Relaxed structures: CsKSnCl6

Films of CsKSnCl6 with (110) faces were cut to different thicknesses. Each has the bulk's composition, and bare surfaces. The in-plane lattice was held at the bulk's, and all atoms relaxed.

The (110) surface of CsKSnCl6 (F-43m), 3.7 Å film, relaxed in PBE (GPAW):
9
Lattice="10.4729 0 0 0 7.4055 0 0 0 16.4987" pbc="T T F"
Cl 5.302 1.928 6.513
Cl 5.302 5.477 6.513
Cs 2.89 0 8.249
K 7.115 0 8.249
Cl 2.823 3.703 8.249
Sn 5.311 3.703 8.249
Cl 7.781 3.703 8.249
Cl 5.302 1.928 9.986
Cl 5.302 5.477 9.986

The (110) surface of CsKSnCl6 (F-43m), 7.4 Å film, relaxed in PBE (GPAW):
18
Lattice="10.4729 0 0 0 7.4055 0 0 0 20.2112" pbc="T T F"
Cl 5.413 1.883 6.687
Cl 5.413 5.522 6.687
Cs 2.7 0 8.165
Cl 2.817 3.703 8.22
Sn 5.305 3.703 8.317
Cl 7.752 3.703 8.507
K 7.395 0 8.78
Cl 10.403 1.705 10.053
Cl 10.403 5.7 10.053
Cl 5.166 1.998 10.158
Cl 5.166 5.408 10.158
K 2.159 3.703 11.432
Cl 2.516 0 11.704
Sn 0.069 0 11.895
Cl 8.054 0 11.991
Cs 7.936 3.703 12.046
Cl 0.177 1.819 13.525
Cl 0.177 5.586 13.525

The (110) surface of CsKSnCl6 (F-43m), 11.1 Å film, relaxed in PBE (GPAW):
27
Lattice="10.4729 0 0 0 7.4055 0 0 0 23.9238" pbc="T T F"
Cl 5.354 1.88 6.582
Cl 5.354 5.525 6.582
Cl 2.798 3.703 8.217
Sn 5.271 3.703 8.208
Cs 2.694 0 8.256
Cl 7.731 3.703 8.374
K 7.322 0 8.644
Cl 5.183 1.985 10.05
Cl 5.183 5.421 10.05
Cl 0.035 1.737 10.206
Cl 0.035 5.669 10.206
Sn 0.051 0 11.962
Cl 2.515 0 11.962
Cl 8.027 0 11.962
K 2.808 3.703 11.962
Cs 7.88 3.703 11.962
Cl 0.035 1.737 13.718
Cl 0.035 5.669 13.718
Cl 5.183 1.985 13.874
Cl 5.183 5.421 13.874
K 7.322 0 15.279
Cl 7.731 3.703 15.549
Cs 2.694 0 15.668
Cl 2.798 3.703 15.706
Sn 5.271 3.703 15.716
Cl 5.354 1.88 17.342
Cl 5.354 5.525 17.342

The (110) surface of CsKSnCl6 (F-43m), 14.9 Å film, relaxed in PBE (GPAW):
36
Lattice="10.4729 0 0 0 7.4055 0 0 0 27.6364" pbc="T T F"
Cl 5.415 1.885 6.554
Cl 5.415 5.52 6.554
Cs 2.708 0 8.105
Cl 2.805 3.703 8.091
Sn 5.287 3.703 8.186
Cl 7.732 3.703 8.43
K 7.328 0 8.63
Cl 0.042 1.734 10.027
Cl 5.124 1.989 10.02
Cl 5.124 5.416 10.02
Cl 0.042 5.671 10.027
K 2.439 3.703 11.505
Sn 0.058 0 11.802
Cl 2.525 0 11.79
Cl 8.055 0 11.822
Cs 7.806 3.703 12.042
Cl 0.086 1.768 13.521
Cl 0.086 5.637 13.521
Cl 5.322 1.934 14.116
Cl 5.322 5.471 14.116
Cs 2.57 0 15.594
Cl 2.818 3.703 15.815
Sn 5.295 3.703 15.835
Cl 7.761 3.703 15.847
K 7.675 0 16.131
Cl 10.361 1.714 17.617
Cl 5.278 1.968 17.61
Cl 5.278 5.437 17.61
Cl 10.361 5.692 17.617
K 2.091 3.703 19.006
Cl 2.495 0 19.207
Sn 0.05 0 19.45
Cl 8.041 0 19.545
Cs 7.944 3.703 19.531
Cl 0.178 1.818 21.082
Cl 0.178 5.588 21.082
